Relaxed structures: V6TeSe

The Se and Te atoms of V6TeSe were arranged in different patterns on the sites that they share. All patterns used one cell of 24 atoms with 6 of these sites, and the atoms and the lattice relaxed.

V6TeSe (R-3), relaxed in r2SCAN (VASP):
{"group": "R-3", "cell": {"a": 6.788, "c": 8.313}, "sites": [["Se", "3a", 0, 0, 0], ["Te", "3b", 0, 0, 0.5], ["V", "18f", 0.0034, 0.2518, 0.7516]]}

V6TeSe (R-3), relaxed in PBEsol (VASP):
{"group": "R-3", "cell": {"a": 6.737, "c": 8.249}, "sites": [["Se", "3a", 0, 0, 0], ["Te", "3b", 0, 0, 0.5], ["V", "18f", 0.0038, 0.2521, 0.7518]]}

V6TeSe (P3), relaxed in PBEsol (VASP):
{"group": "P3", "cell": {"a": 6.735, "c": 8.243}, "sites": [["Se", "1a", 0, 0, 0.0064], ["Se", "1c", "2/3", "1/3", 0.3311], ["Se", "1c", "2/3", "1/3", 0.8348], ["Te", "1a", 0, 0, 0.5066], ["Te", "1b", "1/3", "2/3", 0.1637], ["Te", "1b", "1/3", "2/3", 0.6679], ["V", "3d", 0.0725, 0.6666, 0.9179], ["V", "3d", 0.0758, 0.4145, 0.4145], ["V", "3d", 0.2517, 0.2481, 0.2506], ["V", "3d", 0.2536, 0.0059, 0.7601], ["V", "3d", 0.4194, 0.0901, 0.0827], ["V", "3d", 0.4264, 0.3335, 0.5851]]}

V6TeSe (P-3), relaxed in PBEsol (VASP):
{"group": "P-3", "cell": {"a": 6.733, "c": 8.246}, "sites": [["Se", "1a", 0, 0, 0], ["Se", "2d", "1/3", "2/3", 0.1622], ["Te", "1b", 0, 0, 0.5], ["Te", "2d", "1/3", "2/3", 0.6701], ["V", "6g", 0.0058, 0.2527, 0.2423], ["V", "6g", 0.0784, 0.4109, 0.9209], ["V", "6g", 0.0883, 0.6655, 0.4115]]}
